Crystal record: PdPt3GeSi (Pmma)

This crystal was modelled from PdNi3GeSi (Pmma; itself made from Ni2Si by substitution) by replacing Ni by Pt.

The geometry is from PBE (GPAW, 650 eV cutoff) under symmetry constraints. Values from the machine-learned potential MACE-MPA-0 and r2SCAN (VASP) follow a separate relaxation.

Computing times, on virtual CPUs of a shared server
Method | k-points | One run
PBE (GPAW) | 7×9×4 | 8.5 min on 8 CPUs
r2SCAN (VASP) | 7×9×4 | not given
MACE-MPA-0 | n/a | under 1 s on 1 CPU
One run is the wall time to compute the 12-atom cell from scratch, at fixed geometry with those k-points, plus any analysis of its bands, orbitals and charges, which differs between methods.

A machine-learned potential finds that this structure, once disturbed, distorts and gains at least 47 meV per atom. The density of states is a broadened average over interpolated bands, and can be 20% or more from the value at the Fermi level itself.

{"space_group": "Pmma (No. 51)", "abc_angstrom": [5.645, 3.85, 8.521], "angles": [90, 90, 90], "sites": [["Si", "2e", 0.75, 0, 0.1133], ["Pt", "2e", 0.25, 0, 0.1885], ["Pt", "2b", 0, 0.5, 0], ["Pt", "2c", 0, 0, 0.5], ["Ge", "2f", 0.25, 0.5, 0.3796], ["Pd", "2f", 0.25, 0.5, 0.7087]]}

Formation energy (eV/atom): PBE gives −0.367, MACE-MPA-0 gives −0.417
Volume per atom (Å³): PBE gives 15.43, MACE-MPA-0 gives 15.26, r2SCAN gives 15.12
Bulk modulus (GPa): MACE-MPA-0 gives 182
Density of states within 0.4 eV of E_F (states/eV per atom): PBE gives 0.44, r2SCAN gives 0.40

It has no band gap in PBE.

At 0 K, MACE-MPA-0 finds it unstable, with imaginary vibration at the zone centre (down to 99i cm⁻¹).